Computed properties of Cu2AlGaSeTe3 (Cm)

This crystal was derived from Cu2Ga2SeTe3 (C2) by rearranging the Cu and Ga atoms into a pattern of space group Cm, then replacing 50% of the Ga by Al in an ordered pattern.

We optimised the atoms and lattice with plane-wave r2SCAN in VASP, keeping the symmetry. We then ran the hybrid HSE06 (VASP) on the result. For comparison we relaxed it with PBEsol (VASP).

Computing times, on virtual CPUs of a shared Intel Xeon server
Method | k-points | One run
r2SCAN (VASP) | 4×4×3 | not given
r2SCAN (GPAW) | 4×4×3 | 18 min on 8 CPUs
PBEsol (VASP) | 4×4×3 | not given
mBJ (VASP) | 4×4×3 | not given
sX-LDA (VASP) | 2×2×2 | not given
HSE06 (VASP) | 2×2×2 | not given
One run is the wall time to compute the 16-atom cell from scratch, at fixed geometry with those k-points, plus any analysis of its bands, orbitals and charges, which differs between methods.

Spin-orbit coupling is left out of the properties listed below, though the crystal holds Te.

Method | Band gap (eV) | Formation energy (eV/atom) | Volume per atom (Å³)
r2SCAN | 0.13 | −0.415 | 25.98
HSE06 | 0.69 | n/a | n/a
PBEsol | 0.00 | −0.293 | 25.53

At 0 K, the machine-learned potential MACE-MPA-0 finds no imaginary vibration at the zone centre.

The crystal is monoclinic (Cm). Its primitive cell in extended XYZ format, in Å:
16
Lattice="6.5921 -2.9918 -0.0228 3.9316 2.9647 5.3066 -2.6232 -5.9273 5.3153" pbc="T T T"
Cu 5.88 -3.028 4.572
Cu 3.289 -2.97 9.871
Cu 2.089 -2.996 6.129
Cu 7.413 -3.15 8.644
Ga 8.436 -0.068 5.994
Ga 3.225 -0.168 3.251
Al 4.534 -6.071 7.301
Al 4.47 -0.249 7.418
Se 5.25 -1.603 2.664
Se 2.63 -1.597 8.006
Te 3.942 -4.548 5.303
Te 3.974 1.394 5.335
Te 5.276 -4.477 9.265
Te 1.244 -1.625 4.099
Te 0.033 -4.506 6.585
Te 6.539 -1.711 6.675

Al has 1 Se at 2.36 to 2.50 and 3 Te at 2.58 to 2.70 Å; Ga has 1 Se at 2.55 and 3 Te at 2.60 to 2.71 Å; Cu has 1 Se at 2.40 to 2.46 and 3 Te at 2.56 to 2.61 Å.